Relaxed structures: TaSn3S6Se2

Sheets with different numbers of (100) layers were taken from layered TaSn3S6Se2, stacked as in the bulk. Indices refer to the conventional cell of the ordered crystal (Pm). Each sheet stands free in vacuum, and its atoms and in-plane lattice relaxed.

TaSn3S6Se2 (Pm), relaxed in rVV10:
{"group": "Pm", "cell": {"a": 5.915, "b": 3.698, "c": 13.316, "beta": 91.1}, "sites": [["S", "1a", 0.2721, 0, 0.6665], ["S", "1a", 0.7566, 0, 0.8375], ["S", "1b", 0.2184, 0.5, 0.9284], ["S", "1b", 0.2599, 0.5, 0.4224], ["S", "1b", 0.7453, 0.5, 0.075], ["S", "1b", 0.7605, 0.5, 0.5864], ["Se", "1a", 0.2585, 0, 0.1487], ["Se", "1a", 0.7271, 0, 0.3343], ["Sn", "1a", 0.0064, 0, 0.5037], ["Sn", "1b", 0.0139, 0.5, 0.2544], ["Sn", "1b", 0.0278, 0.5, 0.7488], ["Ta", "1a", 0.9535, 0, 0.9939]]}

A sheet of TaSn3S6Se2 (Pm), 1 layer, relaxed in r2SCAN+D3(BJ):
12
Lattice="12.9814 0 0 0 3.6196 0 0 0 16.2229" pbc="T T F"
S 8.625 0 6.548
Se 1.971 0 6.597
S 5.434 1.81 6.622
S 11.993 1.81 6.793
Sn 9.713 1.81 7.979
Sn 6.524 0 8.074
Sn 3.287 1.81 8.088
Ta 12.928 0 8.299
S 10.868 0 9.495
S 7.628 1.81 9.51
S 1.032 1.81 9.585
Se 4.376 0 9.723

A sheet of TaSn3S6Se2 (Pm), 1 layer, relaxed in rVV10:
12
Lattice="13.2305 0 0 0 3.6939 0 0 0 16.2229" pbc="T T F"
S 8.785 0 6.45
S 5.528 1.847 6.538
Se 1.925 0 6.612
S 12.302 1.847 6.86
Sn 9.902 1.847 7.9
Sn 6.653 0 8.019
Sn 3.363 1.847 8.044
Ta 13.165 0 8.458
S 11.075 0 9.543
S 7.776 1.847 9.476
Se 4.478 0 9.726
S 1.048 1.847 9.686

A sheet of TaSn3S6Se2 (Pm), 2 layers, relaxed in r2SCAN+D3(BJ):
24
Lattice="12.9895 0 0 0 3.6175 0 0 0 22.1369" pbc="T T F"
Se 1.974 0 6.538
S 8.675 0 6.517
S 5.472 1.809 6.543
S 12.015 1.809 6.769
Sn 6.555 0 8.006
Sn 3.318 1.809 7.999
Sn 9.744 1.809 7.966
Ta 12.958 0 8.272
S 10.909 0 9.483
S 1.071 1.809 9.534
S 7.641 1.809 9.46
Se 4.402 0 9.635
S 8.704 0 12.521
Se 2.081 0 12.559
S 5.532 1.809 12.624
S 12.073 1.809 12.711
Sn 9.806 1.809 13.937
Sn 6.618 0 14.074
Sn 3.371 1.809 14.08
Ta 0.032 0 14.203
S 10.966 0 15.432
S 1.091 1.809 15.518
S 7.734 1.809 15.496
Se 4.461 0 15.715

A sheet of TaSn3S6Se2 (Pm), 2 layers, relaxed in rVV10:
24
Lattice="13.2668 0 0 0 3.6953 0 0 0 22.1369" pbc="T T F"
S 8.838 0 6.478
S 5.579 1.848 6.511
Se 1.935 0 6.559
S 12.324 1.848 6.844
Sn 9.943 1.848 7.939
Sn 6.686 0 8.012
Sn 3.389 1.848 7.977
Ta 13.215 0 8.42
S 7.796 1.848 9.487
S 11.154 0 9.566
S 1.072 1.848 9.63
Se 4.478 0 9.676
S 8.893 0 12.386
Se 2.059 0 12.545
S 5.65 1.848 12.509
S 12.423 1.848 12.751
Sn 10.028 1.848 13.819
Sn 6.775 0 13.99
Sn 3.47 1.848 14.008
Ta 0.027 0 14.339
S 11.206 0 15.441
S 7.912 1.848 15.428
S 1.121 1.848 15.589
Se 4.586 0 15.688
